Ba2CaWSe6 (I4/m)

This crystal was derived from Ba2CaWO6 (I4/m) by replacing O by Se.

PBEsol: plane-wave DFT (VASP), gave the structure
PET-MAD-S 1.6: machine-learned potential, relaxed for itself

Computing times, on virtual CPUs of a shared server
Method | k-points | One run
PBEsol (VASP) | 6×6×6 | 4.7 min on 2 CPUs
r2SCAN (VASP) | 6×6×6 | 6.5 min on 4 CPUs
PET-MAD-S 1.6 | n/a | under 1 s on 1 CPU
One run is the wall time to compute the 10-atom cell from scratch, at fixed geometry with those k-points, plus any analysis of its bands, orbitals and charges, which differs between methods.

A machine-learned potential finds that this structure, once disturbed, distorts and gains at least 17 meV per atom. The density of states is a broadened average over interpolated bands, and can be 20% or more from the value at the Fermi level itself. The orbitals' densities at the program's own Fermi level add up to more than the PBEsol density of states. Two such values in three are over 10% too low, and some by half.

The crystal is tetragonal (I4/m). Its primitive cell in extended XYZ format, in Å:
10
Lattice="-3.5583 3.5583 5.416 3.5583 -3.5583 5.416 3.5583 3.5583 -5.416" pbc="T T T"
Se 0 0 2.869
Se 0 0 7.963
Se 2.407 1.356 0
Se 1.151 2.203 5.416
Se 2.203 -1.151 5.416
Se 1.356 4.709 0
Ca 0 0 0
Ba 3.558 0 2.708
Ba 0 3.558 2.708
W 0 0 5.416

Property | Method and value
Formation energy (eV/atom) | PBEsol gives −1.211
Volume per atom (Å³) | PBEsol gives 27.43, PET-MAD-S 1.6 gives 28.54
Bulk modulus (GPa) | PET-MAD-S 1.6 gives 51
Density of states at E_F (states/eV per atom) | PBEsol gives 0.19

It has no band gap in PBEsol, and the states at the Fermi level are mainly Se p and W d.

At 0 K, PET-MAD-S 1.6 finds it unstable, with imaginary vibration in a supercell of 80 atoms (down to 41i cm⁻¹).